Crystal record: Na2AgCuTe2 (P-6m2)

Na2AgCuTe2 was modelled from K2AgCuTe2 (P-6m2) by replacing K by Na.

Structure relaxed by r2SCAN in the program VASP. Also run on that structure: G0W0@HSE06 (VASP). Relaxed separately: PBEsol (VASP).

Computing times, on virtual CPUs of a shared Intel Xeon server
Method | k-points | One run
r2SCAN (VASP) | 6×6×3 | 3.3 min on 1 CPU
PBEsol (VASP) | 6×6×3 | 55 s on 1 CPU
mBJ (VASP) | 6×6×3 | 9.5 min on 1 CPU
mBEEF (VASP) | 6×6×3 | 3.3 min on 1 CPU
PBE0 (VASP) | 4×4×2 | 3.8 min on 2 CPUs
HSE06 (VASP) | 4×4×2 | 3.3 min on 2 CPUs
G0W0@HSE06 (VASP) | 3×3×1 | 6.5 min on 12 CPUs
evGW@r2SCAN (VASP) | 3×3×1 | 7.1 min on 6 CPUs
One run is the wall time to compute the 6-atom cell from scratch, at fixed geometry with those k-points, plus any analysis of its bands, orbitals and charges, which differs between methods.

A machine-learned potential finds that this structure, once disturbed, distorts and gains at least 11 meV per atom. The G0W0@HSE06 gap is rough, as its basis and k-mesh aren't fully converged. Spin-orbit coupling is left out of the properties listed below, though the crystal holds Te.

Property | Method and value
Band gap (eV) | r2SCAN gives 0.73, G0W0@HSE06 gives 1.45, PBEsol gives 0.25
Formation energy (eV/atom) | r2SCAN gives −0.588, PBEsol gives −0.443
Volume per atom (Å³) | r2SCAN gives 25.22, PBEsol gives 24.69
Bulk modulus (GPa) | PBEsol gives 33

In r2SCAN the gap is direct; the valence edge is mainly Te p and Ag d; the conduction edge is mainly Te s and Cu s. evGW@r2SCAN tends to overestimate gaps. The self-consistent evGW@r2SCAN in the program VASP gives a band gap of 1.28 eV. PBE0 typically makes a semiconductor's gap 0.5 eV too wide. The hybrid PBE0 in the program VASP disagrees on the band gap, giving 1.84 eV.

At 0 K, PBEsol finds it unstable, with imaginary vibration at the zone centre (down to 36i cm⁻¹).

The crystal is hexagonal (P-6m2). Its primitive cell in JSON:
{"lattice_angstrom": [[4.5862, 0.0, 0.0], [-2.2931, 3.9718, 0.0], [0.0, 0.0, 8.3065]], "species": ["Na", "Na", "Cu", "Ag", "Te", "Te"], "fractional": [[0.0, 0.0, 0.2524], [0.0, 0.0, 0.7476], [0.6667, 0.3333, 0.5], [0.3333, 0.6667, 0.0], [0.3333, 0.6667, 0.5], [0.6667, 0.3333, 0.0]]}